Relaxed structures: FeRh2S4

One point defect at a time was put into FeRh2S4: Rh vacancy; C interstitial. The perfect cell has 28 atoms. Its lattice was held, and the atoms relaxed.

FeRh2S4 (I41/amd), relaxed in r2SCAN:
{"group": "I4_1/amd", "origin": 2, "cell": {"a": 6.785, "c": 9.596}, "sites": [["Fe", "4a", 0, 0.25, 0.875], ["Rh", "8d", 0, 0, 0.5], ["S", "16h", 0, 0.0023, 0.2519]]}

A neutral Rh vacancy in FeRh2S4 (I41/amd), 28-atom cell, relaxed in r2SCAN:
{"group": "P2/m", "cell": {"a": 6.785, "b": 6.785, "c": 9.596, "beta": 90.0}, "sites": [["Fe", "2m", 0.2496, 0, 0.6266], ["Fe", "2n", 0.2468, 0.5, 0.8779], ["Rh", "1a", 0, 0, 0], ["Rh", "1f", 0, 0.5, 0.5], ["Rh", "1h", 0.5, 0.5, 0.5], ["Rh", "4o", 0.2551, 0.2482, 0.2474], ["S", "2m", 0.0103, 0, 0.2477], ["S", "2m", 0.4968, 0, 0.257], ["S", "2n", 0.0059, 0.5, 0.2516], ["S", "2n", 0.4997, 0.5, 0.2535], ["S", "4o", 0.2463, 0.2505, 0.0015], ["S", "4o", 0.2489, 0.2535, 0.4987]]}

A neutral Rh vacancy in FeRh2S4 (I41/amd), 28-atom cell, relaxed in PBEsol:
{"group": "P2/m", "cell": {"a": 6.721, "b": 6.721, "c": 9.505, "beta": 90.0}, "sites": [["Fe", "2m", 0.2489, 0, 0.6262], ["Fe", "2n", 0.2472, 0.5, 0.8771], ["Rh", "1a", 0, 0, 0], ["Rh", "1f", 0, 0.5, 0.5], ["Rh", "1h", 0.5, 0.5, 0.5], ["Rh", "4o", 0.2556, 0.2479, 0.2474], ["S", "2m", 0.0084, 0, 0.2481], ["S", "2m", 0.4981, 0, 0.2551], ["S", "2n", 0.0056, 0.5, 0.251], ["S", "2n", 0.4998, 0.5, 0.2529], ["S", "4o", 0.2476, 0.2496, 0.0011], ["S", "4o", 0.2492, 0.2528, 0.4989]]}

A neutral C interstitial in FeRh2S4 (I41/amd), 28-atom cell, relaxed in r2SCAN:
{"group": "P2/m", "cell": {"a": 6.785, "b": 6.785, "c": 9.596, "beta": 90.0}, "sites": [["C", "1h", 0.5, 0.5, 0.5], ["Fe", "2m", 0.2557, 0, 0.8749], ["Fe", "2n", 0.2999, 0.5, 0.6033], ["Rh", "1b", 0, 0.5, 0], ["Rh", "1c", 0, 0, 0.5], ["Rh", "1e", 0.5, 0.5, 0], ["Rh", "1g", 0.5, 0, 0.5], ["Rh", "4o", 0.2379, 0.2507, 0.2475], ["S", "2m", 0.0044, 0, 0.7503], ["S", "2m", 0.487, 0, 0.2522], ["S", "2n", 0.0083, 0.5, 0.7517], ["S", "2n", 0.4798, 0.5, 0.2382], ["S", "4o", 0.245, 0.2334, 0.4916], ["S", "4o", 0.249, 0.2523, 0.0003]]}

A neutral C interstitial in FeRh2S4 (I41/amd), 28-atom cell, relaxed in PBEsol:
{"group": "P2/m", "cell": {"a": 6.721, "b": 6.721, "c": 9.505, "beta": 90.0}, "sites": [["C", "1h", 0.5, 0.5, 0.5], ["Fe", "2m", 0.2589, 0, 0.8745], ["Fe", "2n", 0.2971, 0.5, 0.6058], ["Rh", "1b", 0, 0.5, 0], ["Rh", "1c", 0, 0, 0.5], ["Rh", "1e", 0.5, 0.5, 0], ["Rh", "1g", 0.5, 0, 0.5], ["Rh", "4o", 0.2344, 0.2514, 0.2474], ["S", "2m", 0.0068, 0, 0.7513], ["S", "2m", 0.4841, 0, 0.2516], ["S", "2n", 0.014, 0.5, 0.7505], ["S", "2n", 0.4778, 0.5, 0.2386], ["S", "4o", 0.2458, 0.2336, 0.4922], ["S", "4o", 0.2496, 0.2514, 0]]}
